Orthorhombic W2Ti2Si3Ge from first principles

The starting structure is that of TiSi (Pmm2), with 1/2 of the Ti replaced by W and 1/4 of the Si replaced by Ge in one ordered arrangement.

How was it computed?
VASP relaxed the cell in PBEsol, with PBE PAW potentials (Si, Ti_sv, Ge_d, W_sv), a 500 eV cutoff, Gaussian smearing of 0.1 eV. A copy was also relaxed with the machine-learned potential PET-OMat-S.

Computing times, on virtual CPUs of a shared server
Method | k-points | One run
PBEsol (VASP) | 8×12×5 | 3.1 min on 4 CPUs
SCAN (VASP) | 8×12×5 | 12 min on 2 CPUs
PET-OMat-S | n/a | under 1 s on 1 CPU
One run is the wall time to compute the 8-atom cell from scratch, at fixed geometry with those k-points, plus any analysis of its bands, orbitals and charges, which differs between methods.

The density of states is a broadened average over interpolated bands, and can be 20% or more from the value at the Fermi level itself.

Where are the atoms?
data_W2Ti2Si3Ge
_symmetry_space_group_name_H-M 'Pmm2'
_symmetry_Int_Tables_number 25
_cell_length_a 3.04
_cell_length_b 8.04
_cell_length_c 4.782
_cell_angle_alpha 90
_cell_angle_beta 90
_cell_angle_gamma 90
loop_
_atom_site_label
_atom_site_fract_x
_atom_site_fract_y
_atom_site_fract_z
Si1 0 0.5 0.3804
Si2 0 0 0.3758
Si3 0.5 0.5 0.8625
Ti1 0 0.2545 0.0256
Ge1 0.5 0 0.8801
W1 0.5 0.2506 0.522

What does the calculation predict?
Formation energy (eV/atom): PBEsol gives −0.333, PET-OMat-S gives −0.254
Volume per atom (Å³): PBEsol gives 14.61, PET-OMat-S gives 14.97
Bulk modulus (GPa): PET-OMat-S gives 167
Density of states at E_F (states/eV per atom): PBEsol gives 0.41

It has no band gap in PBEsol, and the states at the Fermi level are mainly W d and Ti d.

What is known of its stability?
At 0 K, PET-OMat-S finds no imaginary vibration in a supercell of 64 atoms.